Relaxed structures: PbTiO3

Biaxial strain was applied to PbTiO3 in the (001) plane. Positive strain is tensile. Indices refer to the conventional cell of the ordered crystal (Amm2). The atoms and the rest of the lattice relaxed, so that the only stress is the imposed one.

PbTiO3 (Amm2), -0.75% biaxial strain in the (001) plane, relaxed in PBE (VASP):
{"group": "Amm2", "cell": {"a": 3.884, "b": 5.652, "c": 5.884}, "sites": [["O", "2a", 0, 0, 0.5531], ["O", "4e", 0.5, 0.2494, 0.7956], ["Pb", "2a", 0, 0, 0.9686], ["Ti", "2b", 0.5, 0, 0.494]]}

PbTiO3 (Amm2), +0.75% biaxial strain in the (001) plane, relaxed in PBE (VASP):
{"group": "Amm2", "cell": {"a": 3.943, "b": 5.737, "c": 5.822}, "sites": [["O", "2a", 0, 0, 0.5513], ["O", "4e", 0.5, 0.2498, 0.797], ["Pb", "2a", 0, 0, 0.9677], ["Ti", "2b", 0.5, 0, 0.4941]]}

PbTiO3 (Amm2), +1.5% biaxial strain in the (001) plane, relaxed in PBE (VASP):
{"group": "Amm2", "cell": {"a": 3.972, "b": 5.78, "c": 5.795}, "sites": [["O", "2a", 0, 0, 0.5507], ["O", "4e", 0.5, 0.2499, 0.2977], ["Pb", "2a", 0, 0, 0.9671], ["Ti", "2b", 0.5, 0, 0.4939]]}

PbTiO3 (Amm2), +1.5% biaxial strain in the (001) plane, other dimensions held, relaxed in PBE (VASP):
{"group": "Amm2", "cell": {"a": 3.972, "b": 5.78, "c": 5.852}, "sites": [["O", "2a", 0, 0, 0.5521], ["O", "4e", 0.5, 0.2494, 0.2992], ["Pb", "2a", 0, 0, 0.9636], ["Ti", "2b", 0.5, 0, 0.493]]}
